Orthorhombic SrCaAg6 from first principles

The starting structure is a calculated one from the Alexandria database (agm005741948).

Method
Structure relaxed by r2SCAN in the program VASP. Also run on that structure: the hybrid HSE06 (VASP). Relaxed separately: PBEsol (VASP) and the machine-learned potential PET-OMat-S.

Computing times, on virtual CPUs of a shared Intel Xeon server
Method | k-points | One run
r2SCAN (VASP) | 8×6×7 | not given
r2SCAN (GPAW) | 8×6×7 | 5.1 min on 8 CPUs
PBEsol (VASP) | 8×6×7 | not given
MS1 (VASP) | 8×6×7 | not given
LAK (VASP) | 8×6×7 | not given
HSE06 (VASP) | 6×6×6 | not given
PET-OMat-S | n/a | under 1 s on 1 CPU
One run is the wall time to compute the 8-atom cell from scratch, at fixed geometry with those k-points, plus any analysis of its bands, orbitals and charges, which differs between methods. HSE06 (VASP) takes its exact exchange from every second k-point along each axis.

HSE06 tends to make a metal's bands too wide and its moments too large, so a GGA is often nearer to measurement. The density of states is a broadened average over interpolated bands, and can be 20% or more from the value at the Fermi level itself.

Structure
The crystal is orthorhombic, Pmm2 (No. 25), with a = 4.727 Å, b = 6.564 Å, c = 5.904 Å. Its sites are Ca 1d (1/2, 1/2, 0.275); Sr 1a (0, 0, 0.009); Ag 1b (0, 1/2, 0.895), 1c (1/2, 0, 0.426), 2g (0, 0.233, 0.504), 2h (1/2, 0.288, 0.776).

Properties
Property | Method and value
Formation energy (eV/atom) | r2SCAN gives −0.176, PBEsol gives −0.166, PET-OMat-S gives −0.216
Volume per atom (Å³) | r2SCAN gives 22.90, PBEsol gives 21.83, PET-OMat-S gives 23.39
Bulk modulus (GPa) | PET-OMat-S gives 36
Density of states within 0.4 eV of E_F (states/eV per atom) | r2SCAN gives 0.37, HSE06 gives 0.31, PBEsol gives 0.38

It has no band gap in r2SCAN, and the states at the Fermi level are mainly Ag p, Ag s and Ag d. It has none in HSE06 either.

Stability
At 0 K, PET-OMat-S finds no imaginary vibration in a supercell of 64 atoms.